CdZn2S2Te (P3m1)

The starting structure is that of ZnS (P6_3mc), with 1/3 of the Zn replaced by Cd and 1/3 of the S replaced by Te in one ordered arrangement.

Method
We optimised the atoms and lattice with plane-wave PBEsol in VASP, keeping the symmetry. For comparison we relaxed it with the machine-learned potential PET-OMat-S.

Computing times, on virtual CPUs of a shared server
Method | k-points | One run
PBEsol (VASP) | 8×8×2 | 4.5 min on 1 CPU
PET-OMat-S | n/a | under 1 s on 1 CPU
One run is the wall time to compute the 12-atom cell from scratch, at fixed geometry with those k-points, plus any analysis of its bands, orbitals and charges, which differs between methods.

The formation energy's elemental references include the S8 molecule.

Properties
Property | PBEsol | PET-OMat-S
Formation energy (eV/atom) | −0.546 | −0.582
Volume per atom (Å³) | 23.78 | 25.06
Bulk modulus (GPa) | n/a | 50

It has no band gap in PBEsol. The force field Stillinger-Weber disagrees on the bulk modulus, giving 88 GPa.

Stability
At 0 K, PET-OMat-S finds no imaginary vibration in a supercell of 48 atoms.

Structure
data_CdZn2S2Te
_symmetry_space_group_name_H-M 'P3m1'
_symmetry_Int_Tables_number 156
_cell_length_a 4.043
_cell_length_b 4.043
_cell_length_c 20.155
_cell_angle_alpha 90
_cell_angle_beta 90
_cell_angle_gamma 120
loop_
_atom_site_label
_atom_site_fract_x
_atom_site_fract_y
_atom_site_fract_z
S1 0.3333 0.6667 0.0405
S2 0 0 0.2109
S3 0.6667 0.3333 0.3577
S4 0.6667 0.3333 0.8922
Zn1 0 0 0.3257
Zn2 0.3333 0.6667 0.8605
Zn3 0.6667 0.3333 0.4723
Zn4 0.6667 0.3333 0.0077
Cd1 0.3333 0.6667 0.1657
Cd2 0 0 0.6613
Te1 0 0 0.5249
Te2 0.3333 0.6667 0.7306